Relaxed structures from a DFT study of interstitial Cu in As2Se3 (C2/m)

They can include metastable forms and reference structures, such as a clean host or a free molecule. Learned potentials proposed many of the starting structures, and made any amorphous part.

A periodic cell (As40CuSe60, charge -1), relaxed in r2SCAN+rVV10:
101
Lattice="-13.6814 0 -0.0324 -6.0329 9.333 -9.487 -6.0329 -9.333 -9.487" pbc="T T T"
Se -13.873 0.018 -18.615
As -16.177 0.006 -17.632
Se -18.682 -0.012 -16.258
Se -11.825 -1.864 -16.171
Se -11.877 1.866 -16.204
Se -15.417 -1.829 -15.781
Se -22.292 0.036 -15.813
Se -15.481 1.909 -15.789
As -17.696 -1.815 -14.888
As -17.78 1.908 -14.942
As -10.889 3.733 -14.87
As -10.816 -3.73 -14.784
As -10.832 0.006 -14.804
As -14.139 -3.736 -13.617
As -20.982 -1.857 -13.645
As -14.128 0.017 -13.608
As -20.924 1.867 -13.596
As -14.082 3.758 -13.552
Se -9.514 -5.633 -12.692
Se -16.351 -3.728 -12.666
Se -9.542 -1.854 -12.722
Se -16.348 0.038 -12.661
Se -9.49 1.89 -12.648
Se -16.311 3.81 -12.629
Se -9.477 5.583 -12.633
Se -13.12 -5.646 -12.289
Se -19.974 -3.736 -12.297
Se -13.122 -1.861 -12.242
Se -19.955 -0.007 -12.249
Se -13.105 1.893 -12.223
Se -19.914 3.723 -12.235
Se -13.014 5.561 -12.135
As -15.575 -5.59 -10.766
As -8.749 -3.795 -10.793
As -15.59 -1.859 -10.84
As -8.755 0.043 -10.767
As -15.587 1.893 -10.806
As -8.726 7.442 -10.839
As -8.751 -7.446 -10.696
As -8.695 3.685 -10.707
As -15.486 5.563 -10.701
Se -17.926 -5.608 -9.858
Se -11.116 -3.789 -9.888
Se -17.933 -1.86 -9.851
Se -11.046 -7.507 -9.84
Se -11.104 0.046 -9.841
Se -17.916 1.878 -9.827
Se -11.041 3.737 -9.767
Se -17.852 5.599 -9.803
Se -11.018 7.451 -9.814
Se -7.871 -5.587 -9.192
Se -14.737 -3.74 -9.19
Se -7.902 -1.899 -9.187
Se -14.724 0.008 -9.187
Se -7.822 5.594 -9.152
Se -14.708 -7.399 -9.103
Se -7.865 1.818 -9.131
Se -14.685 3.687 -9.106
Se -14.656 7.48 -9.056
As -10.246 -1.886 -8.296
As -17.041 -7.455 -8.19
As -17.094 -3.739 -8.216
As -17.052 -0.008 -8.213
As -17.036 3.726 -8.173
As -10.163 5.606 -8.196
As -17.016 7.481 -8.153
As -10.374 -5.57 -8.1
As -10.318 1.828 -8.044
Se -12.838 -1.882 -7.131
Se -12.684 -5.768 -6.916
Se -5.848 -3.739 -6.755
Se -12.699 2.114 -6.797
Se -12.647 5.77 -6.829
Se -5.829 -0.013 -6.719
Se -5.802 3.728 -6.706
Se -9.539 -3.689 -6.378
Se -16.281 -1.899 -6.35
Se -16.298 -5.596 -6.346
Se -9.481 -0.171 -6.334
Se -16.259 1.837 -6.316
Se -9.431 3.722 -6.281
Se -16.24 5.593 -6.305
As -11.758 -3.338 -5.475
As -11.733 3.864 -5.455
As -4.825 -1.873 -5.353
As -11.577 -0.828 -5.294
As -4.819 1.85 -5.345
Cu -12.213 1.338 -4.56
As -14.999 -0.061 -4.232
As -8.093 1.838 -4.154
As -14.955 3.749 -4.2
As -14.901 -3.786 -4.142
As -7.973 -1.885 -3.975
Se -3.51 -0.055 -3.19
Se -10.295 1.796 -3.142
Se -10.161 -1.879 -2.947
Se -13.889 1.803 -2.901
Se -13.901 -1.891 -2.841
Se -7.005 0.038 -2.72
As -9.467 -0.033 -1.231
Se -11.831 -0.038 -0.347

A periodic cell (As40CuSe60, atomic moments summing to 0.6 μB), relaxed in r2SCAN+rVV10:
101
Lattice="-13.6814 0 -0.0324 -6.0329 9.333 -9.487 -6.0329 -9.333 -9.487" pbc="T T T"
Se -13.873 0.044 -18.591
As -16.207 -0.005 -17.634
Se -11.832 -1.86 -16.245
Se -18.665 -0.009 -16.222
Se -11.807 1.912 -16.195
Se -22.274 -0.009 -15.855
Se -15.424 -1.87 -15.803
Se -15.426 1.873 -15.792
As -10.835 -3.737 -14.882
As -17.666 -1.895 -14.892
As -10.81 0.001 -14.874
As -17.632 1.827 -14.819
As -10.794 3.757 -14.828
Cu -20.347 4.174 -14.406
As -14.075 -3.741 -13.631
As -20.909 -1.938 -13.599
As -14.084 0 -13.644
As -14.074 3.743 -13.626
As -20.82 1.704 -13.522
Se -9.499 -5.612 -12.678
Se -16.309 -3.749 -12.697
Se -9.495 -1.898 -12.671
Se -16.319 -0.007 -12.704
Se -9.44 1.853 -12.673
Se -16.319 3.738 -12.706
Se -9.426 5.709 -12.644
Se -13.071 -5.599 -12.251
Se -13.088 -1.866 -12.26
Se -13.088 1.867 -12.254
Se -13.08 5.604 -12.252
Se -19.933 -3.78 -12.242
Se -19.906 -0.214 -12.154
Se -19.834 3.451 -12.18
As -15.544 -1.877 -10.857
As -8.589 3.739 -10.913
As -8.733 -7.481 -10.779
As -15.545 -5.605 -10.836
As -8.763 -3.723 -10.806
As -8.715 -0.017 -10.784
As -15.543 1.869 -10.839
As -15.553 5.603 -10.817
As -8.687 7.492 -10.735
Se -17.878 -5.617 -9.877
Se -17.904 -1.885 -9.924
Se -17.897 1.883 -9.898
Se -11.006 3.747 -9.874
Se -17.889 5.605 -9.863
Se -11.043 -7.467 -9.805
Se -11.062 -3.732 -9.82
Se -11.057 0.001 -9.826
Se -11.024 7.476 -9.81
Se -14.668 -7.472 -9.189
Se -14.689 -3.718 -9.196
Se -7.87 -1.872 -9.156
Se -14.711 0.001 -9.207
Se -7.83 1.856 -9.196
Se -14.685 3.734 -9.201
Se -7.8 5.593 -9.177
Se -14.677 7.462 -9.188
Se -7.87 -5.57 -9.118
As -17.036 -3.692 -8.276
As -17.072 0.031 -8.299
As -10.171 1.902 -8.251
As -17.014 -7.49 -8.241
As -10.139 -5.58 -8.194
As -10.188 -1.839 -8.165
As -17.02 3.723 -8.223
As -10.147 5.558 -8.244
As -17.021 7.461 -8.205
Se -5.849 0.012 -6.803
Se -12.642 1.877 -6.789
Se -5.808 3.724 -6.768
Se -12.63 5.591 -6.796
Se -5.808 -3.75 -6.741
Se -12.641 -1.856 -6.693
Se -12.656 -5.574 -6.633
Se -16.302 -1.802 -6.485
Se -16.231 -5.566 -6.382
Se -16.269 1.837 -6.396
Se -16.256 5.58 -6.371
Se -9.363 -3.708 -6.322
Se -9.407 0.014 -6.335
Se -9.393 3.725 -6.344
As -4.84 -1.84 -5.46
As -11.638 0.038 -5.392
As -4.812 1.866 -5.42
As -11.64 3.733 -5.431
As -11.558 -3.684 -5.301
As -15.022 -3.026 -4.294
As -8.04 -1.863 -4.135
As -8.037 1.866 -4.127
As -14.892 3.725 -4.119
As -14.76 0.073 -3.978
Se -10.28 -1.85 -3.214
Se -10.269 1.874 -3.198
Se -3.374 0.032 -3.142
Se -7.041 0.001 -2.748
Se -13.853 1.988 -2.671
Se -13.797 -1.73 -2.584
As -9.485 0.005 -1.33
Se -11.844 0.015 -0.354

A periodic cell (As40CuSe60, charge +1), relaxed in r2SCAN+rVV10:
101
Lattice="-13.6814 0 -0.0324 -6.0329 9.333 -9.487 -6.0329 -9.333 -9.487" pbc="T T T"
Se -13.864 0.003 -18.668
As -16.212 -0.02 -17.688
Se -11.862 -1.848 -16.251
Se -18.67 -0.008 -16.275
Se -11.834 1.902 -16.216
Se -15.427 -1.86 -15.817
Se -22.297 -0.026 -15.846
Se -15.435 1.856 -15.792
As -10.868 -3.719 -14.89
As -17.671 -1.871 -14.911
As -10.835 -0.003 -14.865
As -17.671 1.838 -14.872
As -10.891 3.723 -14.796
As -14.069 -3.729 -13.592
As -20.928 -1.897 -13.585
As -14.083 0.004 -13.581
As -20.95 1.676 -13.594
As -14.092 3.73 -13.582
Se -16.295 -3.721 -12.653
Se -16.337 3.733 -12.668
Se -9.562 5.539 -12.654
Se -9.474 -5.559 -12.639
Se -9.492 -1.88 -12.637
Se -16.315 -0.015 -12.645
Se -9.503 1.791 -12.608
Se -19.96 3.596 -12.343
Se -13.072 -5.591 -12.22
Se -19.921 -3.7 -12.202
Se -13.094 -1.855 -12.187
Se -19.922 -0.086 -12.189
Se -13.097 1.868 -12.191
Se -13.098 5.594 -12.199
As -8.602 7.492 -10.86
As -8.718 -7.436 -10.757
As -15.521 -5.591 -10.818
As -8.738 -3.755 -10.774
As -15.52 -1.856 -10.815
As -8.736 -0.004 -10.771
As -15.549 1.875 -10.818
As -8.703 3.696 -10.758
As -15.561 5.594 -10.806
Se -17.869 -5.597 -9.855
Se -17.917 1.876 -9.876
Se -17.91 5.626 -9.87
Se -11.05 -7.457 -9.786
Se -11.039 -3.733 -9.783
Se -17.885 -1.916 -9.816
Se -11.037 -0.005 -9.772
Se -11.029 3.725 -9.789
Se -11.013 7.467 -9.817
Se -14.671 -7.477 -9.188
Se -14.669 -3.72 -9.171
Se -14.707 0.033 -9.164
Se -14.713 3.745 -9.171
Se -7.806 5.604 -9.204
Se -14.694 7.46 -9.177
Se -7.853 -5.593 -9.121
Se -7.846 -1.877 -9.102
Se -7.833 1.869 -9.15
As -17.033 -7.546 -8.292
As -17.023 -3.71 -8.263
As -10.106 -1.868 -8.174
As -17.06 0.085 -8.239
As -17.059 3.753 -8.212
As -10.145 5.642 -8.218
As -17.032 7.434 -8.196
As -10.173 -5.611 -8.144
As -10.165 1.889 -8.141
Se -5.842 3.743 -6.761
Se -12.627 5.604 -6.796
Se -12.636 -5.6 -6.707
Se -5.792 -3.736 -6.678
Se -12.633 -1.869 -6.66
Se -5.825 -0.01 -6.708
Se -12.61 1.889 -6.743
Se -16.276 -1.812 -6.399
Se -16.284 1.897 -6.398
Se -16.282 5.6 -6.387
Se -9.361 -3.752 -6.291
Se -9.374 0.01 -6.295
Se -9.376 3.741 -6.302
Se -16.228 -5.675 -6.203
As -4.817 1.888 -5.39
As -11.615 3.771 -5.396
As -11.566 -3.771 -5.32
As -4.792 -1.854 -5.319
As -11.575 0.06 -5.333
Cu -14.333 -2.151 -5.004
As -15.189 -4.238 -4.382
As -8.045 -1.874 -4.099
As -8.042 1.88 -4.12
As -14.856 3.794 -4.069
As -14.812 0.192 -4.005
Se -10.288 -1.847 -3.181
Se -10.269 1.887 -3.179
Se -3.418 0.057 -3.149
Se -13.804 -1.613 -2.71
Se -7.062 0.003 -2.706
Se -13.864 2.068 -2.622
As -9.464 -0.011 -1.344
Se -11.852 0.06 -0.346

A periodic cell (As40CuSe60, charge +1), relaxed in r2SCAN+rVV10:
101
Lattice="-13.6814 0 -0.0324 -6.0329 9.333 -9.487 -6.0329 -9.333 -9.487" pbc="T T T"
Se -13.899 0.005 -18.682
As -16.244 0.002 -17.724
Se -18.72 -0.019 -16.326
Se -11.863 1.867 -16.262
Se -11.853 -1.855 -16.245
Se -22.309 0.006 -15.853
Se -15.47 -1.872 -15.82
Se -15.494 1.866 -15.842
As -17.749 1.87 -14.969
As -10.828 -3.693 -14.852
As -17.731 -1.862 -14.932
As -10.86 0.011 -14.887
As -10.856 3.729 -14.891
As -14.201 -0.058 -13.712
As -14.191 3.776 -13.696
As -14.143 -3.772 -13.643
As -20.959 -1.878 -13.64
As -20.933 1.861 -13.63
Se -16.448 -0.114 -12.81
Se -16.438 3.847 -12.804
Se -9.512 -5.597 -12.682
Se -9.51 -1.852 -12.668
Se -9.484 1.868 -12.668
Se -9.503 5.587 -12.671
Se -16.366 -3.728 -12.648
Se -13.11 -5.606 -12.263
Se -19.958 -3.734 -12.266
Se -13.152 -1.885 -12.331
Se -19.948 -0.005 -12.262
Se -13.098 1.859 -12.299
Se -19.942 3.731 -12.268
Se -13.146 5.608 -12.317
Cu -16.976 1.865 -11.636
As -15.608 -1.921 -10.862
As -15.608 5.649 -10.859
As -8.73 -7.469 -10.818
As -15.58 -5.622 -10.814
As -8.73 -3.73 -10.817
As -8.719 -0.006 -10.816
As -8.711 3.732 -10.815
As -8.729 7.458 -10.816
As -14.941 1.869 -10.527
Se -11.062 -0.009 -9.854
Se -11.056 3.738 -9.861
Se -11.084 -7.47 -9.843
Se -17.915 -5.598 -9.849
Se -11.078 -3.73 -9.849
Se -17.921 -1.858 -9.839
Se -17.922 5.585 -9.842
Se -11.078 7.456 -9.847
Se -18.177 1.868 -9.653
Se -14.707 -7.464 -9.179
Se -7.866 -5.6 -9.196
Se -14.708 -3.715 -9.211
Se -7.859 -1.871 -9.188
Se -7.892 1.867 -9.156
Se -7.858 5.61 -9.188
Se -14.712 7.454 -9.204
Se -14.564 -0.034 -9.104
Se -14.574 3.779 -9.099
As -17.053 -7.463 -8.217
As -10.212 -5.595 -8.237
As -17.036 -3.739 -8.204
As -10.205 -1.857 -8.227
As -17.105 0.023 -8.212
As -10.211 1.868 -8.225
As -17.107 3.721 -8.206
As -10.207 5.591 -8.231
As -17.04 7.479 -8.202
Se -12.688 -5.577 -6.84
Se -5.815 -3.742 -6.765
Se -12.673 -1.859 -6.836
Se -5.752 -0.026 -6.79
Se -12.704 1.867 -6.786
Se -5.759 3.76 -6.786
Se -12.67 5.594 -6.833
Se -16.273 -5.611 -6.367
Se -9.437 -3.731 -6.341
Se -16.253 -1.897 -6.331
Se -9.455 0.005 -6.347
Se -16.277 1.867 -6.337
Se -9.453 3.723 -6.348
Se -16.26 5.631 -6.324
As -11.698 -3.729 -5.449
As -4.787 -1.902 -5.371
As -11.699 0.004 -5.448
As -4.797 1.87 -5.368
As -11.693 3.736 -5.447
As -14.922 -3.727 -4.155
As -8.102 -1.842 -4.151
As -14.921 -0.003 -4.148
As -8.088 1.861 -4.131
As -14.923 3.731 -4.149
Se -10.327 -1.868 -3.162
Se -3.478 0 -3.197
Se -10.32 1.867 -3.19
Se -13.924 -1.866 -2.778
Se -7.075 0 -2.774
Se -13.932 1.866 -2.768
As -9.546 0.014 -1.326
Se -11.881 -0.007 -0.363

A periodic cell (As20CuSe30, charge +1), relaxed in r2SCAN+rVV10:
51
Lattice="-0.8078 0 9.4708 6.8407 -9.333 0.0162 6.8407 9.333 0.0162" pbc="T T T"
Se 5.04 -5.574 0.316
Se 5.129 -1.866 0.262
Se 5.04 1.842 0.319
Se 11.892 0.049 0.369
Se 5.05 5.552 0.351
As 9.537 -3.793 1.233
As 9.539 0.063 1.234
As 2.79 -1.865 1.284
As 2.748 1.844 1.329
As 9.588 3.757 1.343
Cu 11.932 -1.867 1.812
Se 6.994 -3.727 2.632
Se 6.992 -0.005 2.635
Se 7.057 -7.462 2.712
Se 7.058 3.728 2.713
Se 7.238 7.465 2.714
Se 10.234 1.834 3.234
Se 3.392 3.763 3.216
Se 3.455 -3.775 3.274
Se 3.455 0.04 3.272
Se 10.23 -1.869 3.467
As 7.977 -5.568 4.031
As 7.837 -1.866 3.996
As 7.979 1.833 4.032
As 1.218 0.062 4.102
As 8.06 5.536 4.12
As 4.842 -5.608 5.398
As 4.819 -1.867 5.401
As 11.632 -0.017 5.382
As 4.845 1.876 5.4
As 4.792 5.614 5.366
Se 2.592 -1.866 6.293
Se 2.593 1.888 6.314
Se 9.432 3.711 6.331
Se 9.423 -3.724 6.38
Se 9.423 -0.01 6.378
Se 5.819 7.465 6.688
Se 5.78 -7.471 6.776
Se 5.789 -3.745 6.769
Se 5.788 0.011 6.773
Se 5.782 3.737 6.779
As 10.207 -1.87 8.149
As 10.161 1.926 8.074
As 3.319 3.67 8.061
As 3.402 -3.716 8.19
As 3.401 -0.018 8.191
Se 7.899 -1.869 9.106
Se 7.864 -5.62 9.18
Se 1.044 -0.039 9.227
Se 7.863 1.884 9.18
Se 7.886 5.635 9.242

A periodic cell (As20CuSe30, charge -1), relaxed in r2SCAN+rVV10:
51
Lattice="-0.8078 0 9.4708 6.8407 -9.333 0.0162 6.8407 9.333 0.0162" pbc="T T T"
Se 4.977 -5.596 0.33
Se 4.98 -1.873 0.329
Se 11.792 -0.03 0.294
Se 4.952 1.895 0.279
Cu 8.64 -3.734 0.932
As 9.417 -0.03 1.139
As 2.578 1.895 1.126
As 2.662 -1.847 1.33
As 9.498 3.711 1.348
As 10.727 -3.737 2.057
Se 7.03 -3.735 2.648
Se 6.951 -7.493 2.668
Se 6.952 0.022 2.67
Se 7.02 3.748 2.746
Se 7.024 7.45 2.745
Se 3.39 -0.009 3.13
Se 10.229 1.871 3.144
Se 3.417 -3.735 3.182
Se 10.144 -1.769 3.45
Se 3.3 3.628 3.436
As 1.181 0.006 4.036
As 7.782 -5.654 4.066
As 7.784 -1.82 4.066
As 8.021 1.856 4.052
As 8.032 5.599 4.105
As 4.786 1.818 5.34
As 4.822 5.599 5.347
As 4.791 -5.583 5.422
As 4.794 -1.885 5.422
As 11.628 0.047 5.354
Se 2.555 1.81 6.242
Se 9.396 -3.736 6.282
Se 2.556 -1.874 6.274
Se 9.396 0.056 6.252
Se 9.395 3.739 6.291
Se 5.778 3.686 6.655
Se 5.78 7.511 6.654
Se 5.762 -7.461 6.795
Se 5.796 -3.735 6.76
Se 5.765 -0.008 6.795
As 10.141 -1.931 8.078
As 3.338 0.029 8.134
As 10.178 1.832 8.15
As 3.3 3.794 8.064
As 3.313 -3.737 8.231
Se 7.796 -5.635 9.015
Se 7.796 -1.837 9.012
Se 0.973 0.008 9.138
Se 7.854 5.598 9.15
Se 7.809 1.852 9.155
Se 4.536 5.602 9.314

A periodic cell (As20CuSe30, charge -1), relaxed in r2SCAN+rVV10:
51
Lattice="-0.8078 0 9.4708 6.8407 -9.333 0.0162 6.8407 9.333 0.0162" pbc="T T T"
Se 5.162 -1.867 0.128
Se 5.061 -5.654 0.293
Se 11.93 -0.009 0.34
Se 5.059 1.925 0.295
Se 5.092 5.609 0.316
As 2.791 1.894 1.234
As 9.634 3.707 1.249
As 2.898 -1.864 1.255
As 9.58 -3.656 1.441
As 9.58 -0.073 1.439
Cu 12.046 -1.882 1.994
Se 6.974 -3.757 2.613
Se 6.97 0.028 2.618
Se 7.398 7.463 2.711
Se 7.122 -7.48 2.804
Se 7.123 3.749 2.809
Se 3.61 -3.769 3.248
Se 10.163 -1.863 3.301
Se 3.602 0.038 3.255
Se 10.283 1.816 3.287
Se 3.443 3.78 3.267
As 8.02 -5.559 4.072
As 1.37 0.035 4.144
As 8.018 1.829 4.073
As 7.21 -1.866 4.158
As 8.224 5.56 4.166
As 4.848 -1.869 5.052
As 4.812 -5.636 5.355
As 11.553 -0.014 5.407
As 4.809 1.902 5.355
As 4.717 5.608 5.396
Se 2.554 1.89 6.242
Se 9.399 3.711 6.258
Se 9.36 -3.705 6.395
Se 9.36 -0.025 6.397
Se 2.271 -1.867 6.524
Se 5.753 -3.7 6.608
Se 5.746 -0.032 6.606
Se 5.775 -7.49 6.748
Se 5.704 7.465 6.741
Se 5.775 3.755 6.754
As 3.338 -3.632 7.986
As 3.335 -0.104 7.991
As 10.169 -1.87 8.156
As 10.19 1.872 8.194
As 3.343 3.719 8.173
Se 7.903 -5.622 9.221
Se 7.867 -1.87 9.245
Se 1.081 -0.016 9.242
Se 7.907 1.889 9.217
Se 7.928 5.614 9.259

A periodic cell (As20CuSe30, charge +2, atomic moments summing to 0.7 μB), relaxed in r2SCAN+rVV10:
51
Lattice="-0.8078 0 9.4708 6.8407 -9.333 0.0162 6.8407 9.333 0.0162" pbc="T T T"
Se 4.975 -5.515 0.32
Se 4.794 -1.851 0.298
Se 11.923 0.055 0.344
Se 4.987 1.819 0.328
Se 5.086 5.607 0.332
Cu 6.938 -1.826 1.162
As 9.64 -3.72 1.332
As 9.63 0.03 1.319
As 2.633 1.878 1.297
As 9.461 3.756 1.326
As 2.497 -1.846 1.4
Se 7.031 -7.412 2.713
Se 7.036 3.718 2.73
Se 6.955 7.487 2.788
Se 6.984 -3.634 2.865
Se 6.975 -0.068 2.884
Se 3.353 -3.703 3.203
Se 3.347 0.004 3.203
Se 10.302 -1.852 3.316
Se 10.268 1.903 3.26
Se 3.428 3.728 3.25
As 8.039 -5.615 4.086
As 1.123 0.032 4.089
As 8.049 1.922 4.099
As 7.975 5.615 4.113
As 8.082 -1.854 4.241
As 4.834 -5.538 5.441
As 4.727 -1.851 5.423
As 11.653 0.065 5.415
As 4.843 1.843 5.441
As 4.805 5.571 5.387
Se 2.485 -1.844 6.302
Se 2.576 1.902 6.315
Se 9.404 3.743 6.321
Se 9.466 -3.726 6.381
Se 9.462 0.027 6.369
Se 5.785 -7.39 6.793
Se 5.702 -3.665 6.839
Se 5.703 -0.035 6.842
Se 5.802 3.699 6.774
Se 5.786 7.485 6.778
As 10.401 -1.847 8.114
As 3.219 -3.762 8.168
As 3.23 0.069 8.154
As 10.206 1.917 8.204
As 3.383 3.721 8.192
Se 7.889 -5.538 9.205
Se 7.924 -1.854 9.199
Se 0.909 0.052 9.202
Se 7.869 1.832 9.214
Se 7.743 5.574 9.218

A periodic cell (As20CuSe30, charge +2, atomic moments summing to 0.7 μB), relaxed in r2SCAN+rVV10:
51
Lattice="-0.8078 0 9.4708 6.8407 -9.333 0.0162 6.8407 9.333 0.0162" pbc="T T T"
Se 5.126 -5.575 0.283
Se 5.023 -1.812 0.288
Se 11.95 -0.021 0.317
Se 4.811 1.876 0.277
Se 4.979 5.533 0.316
Cu 6.958 2.119 1.083
As 9.475 -3.741 1.293
As 2.67 -1.864 1.281
As 9.625 -0.009 1.318
As 9.687 3.733 1.257
As 2.516 1.875 1.382
Se 7.032 -3.71 2.702
Se 7.056 0.089 2.747
Se 7.076 7.413 2.684
Se 6.97 -7.473 2.759
Se 6.969 3.654 2.933
Se 3.48 -3.715 3.245
Se 10.26 -1.894 3.217
Se 3.377 0.017 3.179
Se 3.354 3.719 3.166
Se 10.324 1.854 3.286
As 8.026 -1.884 4.043
As 7.979 -5.588 4.09
As 1.144 -0.015 4.054
As 8.098 5.636 4.084
As 8.111 1.83 4.208
As 4.79 -5.546 5.337
As 4.881 -1.815 5.407
As 11.694 -0.057 5.394
As 4.771 1.869 5.414
As 4.846 5.555 5.426
Se 9.419 -3.72 6.296
Se 2.613 -1.87 6.283
Se 9.495 -0.021 6.347
Se 2.521 1.865 6.278
Se 9.469 3.741 6.345
Se 5.806 -7.473 6.744
Se 5.813 -3.686 6.734
Se 5.756 0.058 6.816
Se 5.714 3.695 6.836
Se 5.81 7.402 6.778
As 3.409 -3.691 8.131
As 3.27 -0.053 8.147
As 10.444 1.845 8.081
As 3.219 3.777 8.126
As 10.229 -1.886 8.21
Se 7.753 -5.586 9.187
Se 7.883 -1.817 9.189
Se 0.947 -0.072 9.174
Se 7.951 1.878 9.167
Se 7.923 5.551 9.178

A periodic cell (As20CuSe30, atomic moments summing to 0.6 μB), relaxed in r2SCAN+rVV10:
51
Lattice="-0.8078 0 9.4708 6.8407 -9.333 0.0162 6.8407 9.333 0.0162" pbc="T T T"
Se 11.938 0.037 0.332
Se 5.066 5.618 0.332
Se 5.066 -5.571 0.364
Se 5.033 -1.811 0.408
Se 4.967 1.908 0.447
As 9.55 -3.682 1.313
As 2.683 -1.851 1.268
As 9.645 0.008 1.3
As 9.575 3.782 1.312
As 2.569 1.903 1.442
Se 6.942 7.382 2.485
Se 7.063 -3.485 2.578
Se 7.027 3.625 2.565
Se 6.95 -7.187 2.721
Se 7.107 0.078 2.663
Se 3.316 -3.712 3.189
Se 10.292 -1.812 3.244
Se 3.336 -0.066 3.2
Se 3.343 3.776 3.221
Se 10.304 1.937 3.269
As 7.846 5.59 3.896
As 7.882 -5.401 3.999
As 8.009 -1.764 4.045
As 8.019 1.912 4.048
As 1.32 -0.756 4.284
Cu 0.674 1.41 4.916
As 11.601 -0.004 5.323
As 4.827 -5.512 5.377
As 4.837 1.879 5.392
As 4.826 5.59 5.404
As 4.884 -1.819 5.482
Se 2.597 1.875 6.328
Se 9.461 -3.707 6.351
Se 2.67 -1.858 6.434
Se 9.432 0.03 6.352
Se 9.484 3.809 6.353
Se 5.849 -7.437 6.628
Se 5.827 3.711 6.739
Se 5.811 7.484 6.693
Se 5.876 -3.68 6.778
Se 5.857 0.076 6.768
As 3.45 -3.731 8.244
As 10.246 -1.854 8.163
As 10.182 1.893 8.163
As 3.354 0.055 8.275
As 3.362 3.756 8.27
Se 7.936 1.87 9.139
Se 7.93 5.581 9.119
Se 7.866 -5.529 9.219
Se 7.924 -1.806 9.174
Se 1.02 0.037 9.15

A periodic cell (As20CuSe30, charge +3), relaxed in HSE06:
51
Lattice="-0.8078 0 9.4708 6.8407 -9.333 0.0162 6.8407 9.333 0.0162" pbc="T T T"
Cu 6.837 -3.733 0.028
Se 5.045 -5.541 0.213
Se 5.053 -1.935 0.215
Se 11.817 0.051 0.329
Se 4.977 1.825 0.325
Se 5.007 5.604 0.355
As 2.706 -1.92 1.301
As 9.546 3.779 1.319
As 9.542 0.081 1.405
As 2.699 1.785 1.382
As 9.596 -3.733 1.491
Se 7.112 3.737 2.64
Se 7.117 7.463 2.628
Se 7.071 -7.496 2.681
Se 7.048 -3.735 2.739
Se 7.075 0.025 2.686
Se 3.416 -3.728 3.149
Se 3.394 0.032 3.166
Se 10.237 1.842 3.193
Se 10.23 -1.86 3.303
Se 3.386 3.711 3.277
As 1.154 -0.023 4.015
As 7.997 1.889 4.037
As 8.027 5.6 4.037
As 7.979 -5.642 4.06
As 7.981 -1.83 4.066
As 4.882 -5.64 5.473
As 4.884 -1.821 5.48
As 11.729 -0.029 5.537
As 4.89 1.896 5.529
As 4.873 5.598 5.531
Se 2.635 -1.838 6.234
Se 9.473 3.719 6.241
Se 9.469 -3.739 6.387
Se 9.481 0.015 6.355
Se 2.642 1.845 6.351
Se 5.813 -3.732 6.798
Se 5.789 -7.49 6.866
Se 5.793 0.028 6.871
Se 5.767 3.739 6.938
Se 5.774 7.46 6.924
As 3.261 -3.734 8.063
As 3.315 0.086 8.148
As 10.15 -1.917 8.247
As 10.155 1.78 8.157
As 3.308 3.789 8.234
Se 1.038 0.041 9.204
Se 7.88 1.817 9.231
Se 7.848 5.596 9.196
Se 7.806 -5.537 9.315
Se 7.815 -1.921 9.317

A periodic cell (As20CuSe30, charge +2, net moment 1 μB), relaxed in HSE06:
51
Lattice="-0.8078 0 9.4708 6.8407 -9.333 0.0162 6.8407 9.333 0.0162" pbc="T T T"
Cu 6.839 -3.734 0.028
Se 5.017 -5.558 0.261
Se 5.021 -1.912 0.262
Se 11.823 0.031 0.331
Se 4.981 1.841 0.321
Se 5.021 5.602 0.343
As 2.701 -1.907 1.325
As 9.54 3.772 1.341
As 9.616 -3.733 1.441
As 9.544 0.073 1.389
As 2.701 1.793 1.371
Se 7.068 -7.495 2.702
Se 7.056 -3.734 2.716
Se 7.072 0.026 2.705
Se 7.099 3.742 2.697
Se 7.101 7.457 2.692
Se 3.426 -3.732 3.177
Se 3.41 0.011 3.183
Se 10.252 1.858 3.205
Se 10.249 -1.86 3.279
Se 3.406 3.719 3.26
As 1.173 -0.017 4.04
As 8 -5.63 4.052
As 8.003 -1.84 4.054
As 8.015 1.883 4.059
As 8.045 5.6 4.078
As 4.859 -5.629 5.487
As 4.863 -1.835 5.49
As 11.7 -0.02 5.508
As 4.861 1.887 5.496
As 4.838 5.599 5.479
Se 2.616 -1.849 6.26
Se 2.62 1.862 6.342
Se 9.454 3.722 6.274
Se 9.451 -3.735 6.366
Se 9.459 0.001 6.353
Se 5.793 -7.493 6.842
Se 5.807 -3.734 6.822
Se 5.797 0.028 6.845
Se 5.777 3.743 6.861
Se 5.779 7.457 6.855
As 3.248 -3.734 8.109
As 10.163 -1.909 8.223
As 3.319 0.076 8.159
As 10.159 1.791 8.172
As 3.321 3.776 8.208
Se 1.04 0.024 9.21
Se 7.88 1.837 9.23
Se 7.842 5.597 9.208
Se 7.843 -5.558 9.275
Se 7.848 -1.906 9.276

A periodic cell (As20CuSe30, charge +1), relaxed in HSE06:
51
Lattice="-0.8078 0 9.4708 6.8407 -9.333 0.0162 6.8407 9.333 0.0162" pbc="T T T"
Se 4.997 -5.592 0.243
Se 4.991 -1.865 0.241
Se 4.909 1.83 0.249
Se 11.763 0.031 0.271
Se 5.107 5.586 0.374
Cu 7.998 -3.731 0.579
As 9.434 0.052 1.171
As 2.581 1.813 1.159
As 2.702 -1.863 1.329
As 9.546 3.734 1.345
As 10.054 -3.738 1.744
Se 7.039 -0.035 2.733
Se 7.105 3.743 2.711
Se 7.112 7.451 2.722
Se 7.037 -7.431 2.752
Se 6.986 -3.735 2.771
Se 3.46 -3.734 3.205
Se 10.332 -1.835 3.24
Se 3.41 0.035 3.177
Se 10.252 1.818 3.207
Se 3.49 3.698 3.228
As 8.019 -1.864 4.049
As 1.2 -0.006 4.04
As 8.033 1.871 4.043
As 8.025 -5.607 4.069
As 8.075 5.593 4.097
As 4.755 -5.608 5.366
As 4.752 -1.865 5.371
As 4.897 1.875 5.442
As 11.747 -0.01 5.462
As 4.862 5.598 5.457
Se 2.533 -1.873 6.242
Se 2.641 1.927 6.236
Se 9.439 -3.73 6.303
Se 9.492 -0.06 6.267
Se 9.381 3.729 6.269
Se 5.721 -3.735 6.701
Se 5.756 -7.448 6.778
Se 5.736 -0.019 6.788
Se 5.819 3.745 6.79
Se 5.822 7.449 6.791
As 3.287 -3.737 8.126
As 10.071 -1.817 8.106
As 3.228 3.691 8.1
As 3.337 -0.036 8.153
As 10.192 1.895 8.17
Se 7.747 -5.8 8.949
Se 7.749 -1.664 8.946
Se 0.988 -0.058 9.185
Se 7.846 1.92 9.191
Se 7.868 5.591 9.226
